Relaxed structures: Lu2PtNiSb2

In Lu2PtNiSb2, a fraction x of the Ni atoms was replaced by Co. Every composition used one cell of 12 atoms with 2 of these sites, and the atoms and the lattice relaxed.

Lu2PtNiSb2 (R3m), relaxed in PBEsol (VASP):
{"group": "R3m", "cell": {"a": 4.469, "c": 21.858}, "sites": [["Lu", "3a", 0, 0, 0.1274], ["Lu", "3a", 0, 0, 0.6223], ["Ni", "3a", 0, 0, 0.4994], ["Pt", "3a", 0, 0, 0.0003], ["Sb", "3a", 0, 0, 0.3785], ["Sb", "3a", 0, 0, 0.872]]}

Lu2PtCoSb2 (R3m), relaxed in PBEsol (VASP):
{"group": "R3m", "cell": {"a": 4.462, "c": 21.855}, "sites": [["Co", "3a", 0, 0, 0.5009], ["Lu", "3a", 0, 0, 0.3793], ["Lu", "3a", 0, 0, 0.871], ["Pt", "3a", 0, 0, 0], ["Sb", "3a", 0, 0, 0.1294], ["Sb", "3a", 0, 0, 0.6194]]}
